Relaxed structures: Sr2AuIn3

In Sr2AuIn3, one In atom in 12 (site 3 of 3) was replaced by Cd or Tl. All runs used one cell of 24 atoms, in which the atoms and the lattice relaxed.

Sr2AuIn3 (Cm), relaxed in HSE06:
{"group": "Cm", "cell": {"a": 11.642, "b": 4.925, "c": 7.967, "beta": 131.75}, "sites": [["Au", "2a", 0.3807, 0, 0.5888], ["In", "2a", 0.1988, 0.5, 0.0015], ["In", "2a", 0.2208, 0.5, 0.4119], ["In", "2a", 0.3842, 0, 0.2028], ["Sr", "2a", 0.0929, 0, 0.598], ["Sr", "2a", 0.5, 0.5, 0.9999]]}

Sr2AuIn3 (Cm), relaxed in HSE03:
{"group": "Cm", "cell": {"a": 11.654, "b": 4.929, "c": 7.982, "beta": 131.76}, "sites": [["Au", "2a", 0.3807, 0, 0.5886], ["In", "2a", 0.1985, 0.5, 0.001], ["In", "2a", 0.2208, 0.5, 0.4115], ["In", "2a", 0.3843, 0, 0.2036], ["Sr", "2a", 0.0935, 0, 0.5986], ["Sr", "2a", 0.4995, 0.5, 0.9995]]}

Cd substituting for In (site 3 of 3) in Sr2AuIn3 (Cm), 1 in 12, relaxed in r2SCAN:
24
Lattice="-5.2927 4.8902 5.9725 5.2927 4.8902 -5.9725 -6.3192 -4.8902 -5.9136" pbc="T T T"
Cd -0.919 0 -8.364
In -3.877 -2.43 -7.141
In -3.877 2.43 -7.141
Sr -6.31 0 -5.885
In -2.833 0 -5.91
Sr -0.502 2.439 -5.929
Sr -6.3 4.89 -5.903
Sr 2.1 4.89 -3.576
Sr -3.741 -2.464 -3.545
Au -7.141 -2.423 -3.472
Au -1.298 0 -3.499
Au -7.141 2.423 -3.472
Sr -3.741 2.464 -3.545
Au -1.301 4.89 -3.505
In -6.174 0 -2.392
In -0.385 2.453 -2.44
In -0.385 7.328 -2.44
In -3.372 0 -1.21
In -3.391 4.89 -1.191
In -8.097 0 0.019
In -2.297 2.443 -0.019
Sr -5.795 2.451 0.044
In -2.297 7.338 -0.019
Sr -3.222 4.89 2.4

Cd substituting for In (site 3 of 3) in Sr2AuIn3 (Cm), 1 in 12, relaxed in PBEsol:
24
Lattice="-5.2094 4.8611 5.882 5.2094 4.8611 -5.882 -6.2299 -4.8611 -5.8331" pbc="T T T"
Cd -0.903 0 -8.241
In -3.817 -2.42 -7.057
In -3.817 2.42 -7.057
Sr -0.494 2.425 -5.852
Sr -6.218 0 -5.813
In -2.792 0 -5.82
Sr -6.206 4.861 -5.816
Sr -3.701 -2.446 -3.505
Sr -3.701 2.446 -3.505
Sr 2.056 4.861 -3.526
Au -7.045 -2.412 -3.41
Au -1.295 0 -3.441
Au -7.045 2.412 -3.41
Au -1.3 4.861 -3.438
In -6.081 0 -2.368
In -0.38 2.435 -2.405
In -0.38 7.288 -2.405
In -3.307 0 -1.209
In -3.329 4.861 -1.201
In -7.972 0 0.027
Sr -5.703 2.436 0.03
In -2.262 2.429 0
In -2.262 7.294 0
Sr -3.184 4.861 2.352

Cd substituting for In (site 3 of 3) in Sr2AuIn3 (Cm), 1 in 12, relaxed in HSE06:
24
Lattice="-5.302 4.9136 5.9835 5.302 4.9136 -5.9835 -6.3441 -4.9136 -5.9367" pbc="T T T"
Cd -0.933 0 -8.393
In -3.898 -2.439 -7.157
In -3.898 2.439 -7.157
Sr -6.337 0 -5.916
In -2.848 0 -5.919
Sr -0.512 2.456 -5.949
Sr -3.749 -2.475 -3.555
Sr -3.749 2.475 -3.555
Sr 2.101 4.914 -3.581
Au -7.176 -2.427 -3.49
Au -1.302 0 -3.506
Au -7.176 2.427 -3.49
Au -1.306 4.914 -3.518
In -0.387 2.466 -2.454
In -0.387 7.361 -2.454
In -6.193 0 -2.408
In -3.388 0 -1.211
In -3.397 4.914 -1.192
Sr -11.627 0 0.037
In -8.12 0 0.012
Sr -5.814 2.458 0.035
In -2.302 2.453 -0.022
In -2.302 7.374 -0.022
Sr -3.227 4.914 2.409

Tl substituting for In (site 3 of 3) in Sr2AuIn3 (Cm), 1 in 12, relaxed in r2SCAN:
24
Lattice="-5.2815 4.9045 5.9477 5.2815 4.9045 -5.9477 -6.3563 -4.9045 -5.9336" pbc="T T T"
Tl -0.918 0 -8.401
In -3.934 -2.452 -7.14
In -3.934 2.452 -7.14
Sr -6.353 0 -5.913
In -2.865 0 -5.927
Sr -0.538 2.44 -5.929
Sr -6.353 4.905 -5.929
Sr 2.086 4.905 -3.55
Sr -3.744 -2.458 -3.546
Au -7.179 -2.383 -3.518
Au -1.32 0 -3.501
Au -7.179 2.383 -3.518
Sr -3.744 2.458 -3.546
Au -1.308 4.905 -3.504
In -6.201 0 -2.41
In -0.389 2.453 -2.445
In -0.389 7.356 -2.445
In -3.395 0 -1.209
In -3.352 4.905 -1.209
In -8.125 0 0.009
In -2.31 2.446 -0.017
Sr -5.819 2.465 0.019
In -2.31 7.363 -0.017
Sr -3.213 4.905 2.391

Tl substituting for In (site 3 of 3) in Sr2AuIn3 (Cm), 1 in 12, relaxed in PBEsol:
24
Lattice="-5.2029 4.8753 5.8666 5.2029 4.8753 -5.8666 -6.262 -4.8753 -5.853" pbc="T T T"
Tl -0.901 0 -8.283
In -3.861 -2.438 -7.061
In -3.861 2.438 -7.061
Sr -0.525 2.428 -5.852
Sr -6.254 0 -5.838
In -2.822 0 -5.83
In -2.801 4.875 -5.844
Au -7.08 -2.378 -3.452
Sr -3.703 -2.443 -3.507
Au -7.08 2.378 -3.452
Sr -3.703 2.443 -3.507
Sr 2.044 4.875 -3.512
Au -1.313 0 -3.439
Au -1.298 4.875 -3.444
In -6.107 0 -2.38
In -0.381 2.439 -2.411
In -0.381 7.312 -2.411
In -3.329 0 -1.21
In -3.29 4.875 -1.209
Sr -11.457 0 0.013
Sr -5.728 2.448 0.014
In -2.276 2.432 0
In -2.276 7.319 0
Sr -3.177 4.875 2.347

Tl substituting for In (site 3 of 3) in Sr2AuIn3 (Cm), 1 in 12, relaxed in HSE06:
24
Lattice="-5.2889 4.9285 5.9531 5.2889 4.9285 -5.9531 -6.3767 -4.9285 -5.9492" pbc="T T T"
Tl -0.932 0 -8.421
In -3.954 -2.463 -7.146
In -3.954 2.463 -7.146
Sr -6.378 0 -5.942
In -2.874 0 -5.935
Sr -0.547 2.455 -5.948
Sr -3.75 -2.47 -3.549
Au -7.196 -2.401 -3.528
Au -1.323 0 -3.507
Au -7.196 2.4 -3.528
Sr -3.75 2.47 -3.549
Au -1.311 4.928 -3.511
Sr 2.091 4.928 -3.549
In -0.39 2.465 -2.456
In -0.39 7.391 -2.456
In -6.217 0 -2.43
In -3.409 0 -1.206
In -3.372 4.928 -1.207
In -8.144 0 0.002
Sr -5.836 2.474 0.005
In -2.314 2.458 -0.017
In -2.314 7.399 -0.017
Sr -3.212 4.928 2.397
Sr -5.288 4.928 5.945

Tl substituting for In (site 3 of 3) in Sr2AuIn3 (Cm), 1 in 12, relaxed in HSE03:
24
Lattice="-5.2974 4.9328 5.9672 5.2974 4.9328 -5.9672 -6.3803 -4.9328 -5.9574" pbc="T T T"
Tl -0.929 0 -8.434
In -3.95 -2.465 -7.164
In -3.95 2.465 -7.164
Sr -0.541 2.457 -5.956
In -2.855 4.933 -5.957
Sr -6.378 0 -5.946
In -2.874 0 -5.942
Sr -3.757 -2.472 -3.559
Sr -3.757 2.472 -3.559
Sr 2.091 4.933 -3.562
Au -7.205 -2.402 -3.53
Au -1.325 0 -3.511
Au -7.205 2.402 -3.53
Au -1.314 4.933 -3.515
In -0.391 2.468 -2.458
In -0.391 7.398 -2.458
In -6.225 0 -2.428
In -3.408 0 -1.212
In -3.369 4.933 -1.213
Sr -5.838 2.476 0.011
In -2.316 2.461 -0.012
In -2.316 7.405 -0.012
Sr -3.221 4.933 2.399
Sr -5.293 4.933 5.962
